Trigonal BaSiNAs from first principles

This crystal was derived from PbSiNBi (P3m1; itself made from GaN by substitution) by replacing Bi by As, then replacing Pb by Ba.

How was it computed?
We optimised the atoms and lattice with plane-wave rev-vdW-DF2 in VASP, keeping the symmetry. We then ran G0W0@PBE (VASP) and GLLB-SC (GPAW) on the result.

Computing times, on virtual CPUs of a shared server
Method | k-points | One run
rev-vdW-DF2 (VASP) | 10×10×4 | not given
GLLB-SC (GPAW) | 10×10×4 | 2.2 min on 2 CPUs
HSE06@PBE (GPAW) | 5×5×2 | 82 s on 2 CPUs
G0W0@PBE (VASP) | 5×5×2 | not given
One run is the wall time to compute the 4-atom cell from scratch, at fixed geometry with those k-points, plus any analysis of its bands, orbitals and charges, which differs between methods.

A machine-learned potential finds that this structure, once disturbed, distorts and gains at least 74 meV per atom. The G0W0@PBE k-mesh misses a band edge, which was reached by a step of 0.13 eV along the rev-vdW-DF2 bands.

What does the calculation predict?
Property | Method and value
Band gap (eV) | rev-vdW-DF2 gives 0.58, G0W0@PBE gives 1.21, GLLB-SC gives 1.78
Formation energy (eV/atom) | rev-vdW-DF2 gives −0.607
Volume per atom (Å³) | rev-vdW-DF2 gives 24.94
Harmonic-mean electron mass (m_e) | GLLB-SC gives 0.124
Harmonic-mean hole mass (m_e) | GLLB-SC gives 1.78
Highest TO phonon at Γ (cm⁻¹) | rev-vdW-DF2 gives 962

In rev-vdW-DF2 the gap is indirect; the valence edge is mainly N p and As p. Local-orbital LDA in the program GPAW disagrees on the harmonic-mean hole mass, giving 1.31 m_e.

What is known of its stability?
At 0 K, rev-vdW-DF2 finds it unstable against strain.

Where are the atoms?
data_BaSiNAs
_symmetry_space_group_name_H-M 'P3m1'
_symmetry_Int_Tables_number 156
_cell_length_a 4
_cell_length_b 4
_cell_length_c 7.199
_cell_angle_alpha 90
_cell_angle_beta 90
_cell_angle_gamma 120
loop_
_atom_site_label
_atom_site_fract_x
_atom_site_fract_y
_atom_site_fract_z
N1 0.3333 0.6667 0.8022
Si1 0.3333 0.6667 0.5705
Ba1 0 0 0.9517
As1 0 0 0.4256